Relaxed structures: Cs3Sb2Br9

In Cs3Sb2Br9, a fraction x of the Sb atoms was replaced by Bi. Every composition used one cell of 14 atoms with 2 of these sites, and the atoms and the lattice relaxed.

Cs3Bi2Br9 (P-3m1), relaxed in PBE (GPAW):
{"group": "P-3m1", "cell": {"a": 8.206, "c": 10.115}, "sites": [["Bi", "2d", "1/3", "2/3", 0.8146], ["Br", "3e", 0, 0.5, 0], ["Br", "6i", 0.1701, 0.3403, 0.6664], ["Cs", "1a", 0, 0, 0], ["Cs", "2d", "1/3", "2/3", 0.339]]}
